Crystal record: YInGaAlSb4 (Pm)

This crystal was derived from ScGa2AlN4 (Pmm2; itself made from GaAlN2 by substitution) by replacing Sc by Y, then replacing 50% of the Ga by In in an ordered pattern, then replacing N by Sb.

How was it computed?
Structure relaxed by r2SCAN in our DFT code. Also run on that structure: the hybrid HSE06 (VASP). Relaxed separately: PBEsol (our DFT code).

Computing times, on virtual CPUs of a shared AMD EPYC server
Method | k-points | One run
r2SCAN (our DFT code) | 7×3×5 | 82 s on 1 CPU
PBEsol (our DFT code) | 7×3×5 | 61 s on 1 CPU
r2SCAN+D3(BJ) (our DFT code) | 7×3×5 | 46 s on 1 CPU
DD-r2SCANH (VASP) | 4×2×3 | not given
HSE06 (VASP) | 4×2×3 | not given
One run is the wall time to compute the 8-atom cell from scratch, at fixed geometry with those k-points, plus any analysis of its bands, orbitals and charges, which differs between methods. One run of DD-r2SCANH (VASP) leaves out the run for its permittivity. Semilocal runs correct the energies, forces and stresses of HSE06 (VASP) for a coarse k-mesh, and a single run's time leaves them out.

Spin-orbit coupling is left out of the properties listed below, though the crystal holds Sb. The HSE06 k-mesh is coarse, which can put its gap about 0.05 eV off.

What does the calculation predict?
Property | r2SCAN | HSE06 | PBEsol
Band gap (eV) | 0.54 | 0.86 | 0.18
Formation energy (eV/atom) | −0.328 | n/a | −0.151
Volume per atom (Å³) | 33.72 | n/a | 33.08
Harmonic-mean electron mass (m_e) | 0.106 | 0.112 | n/a
Harmonic-mean hole mass (m_e) | 0.73 | 0.71 | n/a
Highest TO phonon at Γ (cm⁻¹) | 303 | n/a | 300

In r2SCAN the gap is indirect; the valence edge is mainly Sb p.

What is known of its stability?
At 0 K, r2SCAN finds a vibration that is very soft or unstable.

Where are the atoms?
{"space_group": "Pm (No. 6)", "abc_angstrom": [6.465, 4.502, 9.27], "angles": [90, 90.31, 90], "sites": [["Sb", "1a", 0.2744, 0, 0.989], ["Sb", "1b", 0.7393, 0.5, 0.2291], ["Sb", "1a", 0.202, 0, 0.5137], ["Sb", "1b", 0.7713, 0.5, 0.7697], ["Al", "1b", 0.5101, 0.5, 0.991], ["Y", "1b", 0.498, 0.5, 0.5047], ["In", "1a", 0.0038, 0, 0.2344], ["Ga", "1a", 0.0011, 0, 0.7684]]}